Monoclinic CsKNa2Se2 from first principles

CsKNa2Se2 was derived from CsKNa2Te2 (P4mm) by rearranging the K and Cs atoms into a pattern of space group P21/m, then replacing Te by Se.

The geometry is from HSE06 (VASP, 450 eV cutoff) under symmetry constraints. Single-point runs followed with G0W0@PBEsol (VASP). Values from r2SCAN (VASP) follow a separate relaxation.

Computing times, on virtual CPUs of a shared AMD EPYC server
Method | k-points | One run
HSE06 (VASP) | 2×3×2 | 6.7 min on 8 CPUs
r2SCAN (VASP) | 3×5×3 | 4.8 min on 2 CPUs
LAK (VASP) | 3×5×3 | 5.2 min on 1 CPU
B1WC (VASP) | 2×3×2 | 87 s on 16 CPUs
G0W0@PBEsol (VASP) | 2×3×2 | 11 min on 16 CPUs
evGW0@r2SCAN (VASP) | 2×2×2 | 20 min on 16 CPUs
One run is the wall time to compute the 12-atom cell from scratch, at fixed geometry with those k-points, plus any analysis of its bands, orbitals and charges, which differs between methods. Semilocal runs correct the energies, forces and stresses of HSE06 (VASP) for a coarse k-mesh, and a single run's time leaves them out.

The G0W0@PBEsol gap is rough, as its basis and k-mesh aren't fully converged. The HSE06 k-mesh is coarse, which can put its gap about 0.05 eV off.

Property | Method and value
Band gap (eV) | HSE06 gives 2.90, G0W0@PBEsol gives 3.35, r2SCAN gives 2.61
Formation energy (eV/atom) | HSE06 gives −1.199, r2SCAN gives −1.305
Volume per atom (Å³) | HSE06 gives 31.67, r2SCAN gives 31.42
Harmonic-mean electron mass (m_e) | r2SCAN gives 0.273

In HSE06 the gap is indirect; the valence edge is mainly Se p; the conduction edge is mainly Se s and Na s. The self-consistent evGW0@r2SCAN in the program VASP gives a band gap of 3.68 eV. LDA in the program GPAW disagrees on the band gap, giving 1.74 eV. Local-orbital LDA in the program SIESTA disagrees on the band gap, giving 1.77 eV. MN12-L in the program VASP has no result, as it failed a test of convergence.

At 0 K, the machine-learned potential MACE-MPA-0 finds no imaginary vibration in a supercell of 24 atoms.

The crystal is monoclinic, P21/m (No. 11), with a = 9.336 Å, b = 4.883 Å, c = 9.343 Å, β = 116.9°. Its sites are Na 2e (0.373, 1/4, 0.873), 2e (0.123, 3/4, 0.624); K 2e (0.300, 1/4, 0.459); Cs 2e (0.200, 3/4, 0.055); Se 2e (0.525, 1/4, 0.237), 2e (0.020, 1/4, 0.721).